Trigonal Ti2Al3Ir3 from first principles

This crystal was built from TiAl3 (Pm-3m) by making a 2 + 2 superlattice of Al and Pt (111) planes, then replacing Pt by Ir.

The DFT code relaxed the cell in r2SCAN, with the DFT code's soft PAW datasets, plane waves to 500 eV, Gaussian smearing of 0.1 eV. A copy was also relaxed with the hybrid HSE06 and PBEsol.

Computing times, on virtual CPUs of a shared AMD EPYC server
Method | k-points | One run
r2SCAN | 7×7×7 | 1.9 min on 1 CPU
PBEsol | 7×7×7 | 67 s on 1 CPU
r2SCAN (second run) | 7×7×7 | 70 s on 1 CPU
HSE06 | 7×7×7 | 1.9 min on 16 CPUs
One run is the wall time to compute the 16-atom cell from scratch, at fixed geometry with those k-points, plus any analysis of its bands, orbitals and charges, which differs between methods.

HSE06 tends to make a metal's bands too wide and its moments too large, so a GGA is often nearer to measurement. The density of states is a broadened average over interpolated bands, and can be 20% or more from the value at the Fermi level itself.

Formation energy (eV/atom): r2SCAN gives −0.727, HSE06 gives −0.784, PBEsol gives −0.666
Volume per atom (Å³): r2SCAN gives 14.78, HSE06 gives 14.69, PBEsol gives 14.61
Bulk modulus (GPa): r2SCAN gives 191, HSE06 gives 195, PBEsol gives 191
Density of states within 0.4 eV of E_F (states/eV per atom): r2SCAN gives 0.42, HSE06 gives 0.28, PBEsol gives 0.47
Shear modulus (GPa): r2SCAN gives 115, HSE06 gives 121, PBEsol gives 113
Debye temperature from elasticity (K): r2SCAN gives 444, HSE06 gives 455, PBEsol gives 440

It has no band gap in r2SCAN, and the states at the Fermi level are mainly Ti d and Ir d. It has none in HSE06 either.

At 0 K, PBEsol finds no imaginary vibration at the zone centre.

data_Ti2Al3Ir3
_symmetry_space_group_name_H-M 'R-3m'
_symmetry_Int_Tables_number 166
_cell_length_a 5.566
_cell_length_b 5.566
_cell_length_c 26.449
_cell_angle_alpha 90
_cell_angle_beta 90
_cell_angle_gamma 120
loop_
_atom_site_label
_atom_site_fract_x
_atom_site_fract_y
_atom_site_fract_z
Ir1 0.0054 0.5027 0.1231
Al1 0.3372 0.1686 0.0453
Ti1 0 0 0.1327
Ti2 0 0 0.3762